Relaxed structures: ZnV2O6

A uniaxial stress strained ZnV2O6 along [100]. Positive strain is tensile. The atoms and the rest of the lattice relaxed, so that the only stress is the imposed one.

ZnV2O6 (C2), relaxed in PBEsol (GPAW) (doubtful):
{"group": "C2", "cell": {"a": 9.797, "b": 3.614, "c": 6.724, "beta": 96.82}, "sites": [["O", "4c", 0.0789, 0.0063, 0.7702], ["O", "4c", 0.1457, 0.503, 0.1262], ["O", "4c", 0.2397, 0.5042, 0.6035], ["V", "4c", 0.2307, 0.0032, 0.6839], ["Zn", "2a", 0, 0.1748, 0]]}

ZnV2O6 (C2), -1% uniaxial strain along [100], relaxed in PBEsol (GPAW):
{"group": "C2", "cell": {"a": 9.709, "b": 3.609, "c": 6.737, "beta": 97.5}, "sites": [["O", "4c", 0.0771, 0.007, 0.7674], ["O", "4c", 0.145, 0.5053, 0.1246], ["O", "4c", 0.2394, 0.5059, 0.6031], ["V", "4c", 0.2302, 0.0051, 0.6834], ["Zn", "2a", 0, 0.1615, 0]]}

ZnV2O6 (C2), -2% uniaxial strain along [100], relaxed in PBEsol (GPAW) (doubtful):
{"group": "C2", "cell": {"a": 9.612, "b": 3.588, "c": 6.728, "beta": 100.16}, "sites": [["O", "4c", 0.0735, 0.0108, 0.7608], ["O", "4c", 0.1426, 0.5113, 0.1193], ["O", "4c", 0.2346, 0.5112, 0.6004], ["V", "4c", 0.2278, 0.0105, 0.6825], ["Zn", "2a", 0, 0.1203, 0]]}

ZnV2O6 (C2), -3% uniaxial strain along [100], other dimensions held, relaxed in PBEsol (GPAW) (doubtful):
{"group": "C2", "cell": {"a": 9.514, "b": 3.615, "c": 6.722, "beta": 96.38}, "sites": [["O", "4c", 0.0695, 0.0045, 0.7621], ["O", "4c", 0.1503, 0.5043, 0.1216], ["O", "4c", 0.2397, 0.5038, 0.604], ["V", "4c", 0.2282, 0.0027, 0.6825], ["Zn", "2a", 0, 0.1774, 0]]}
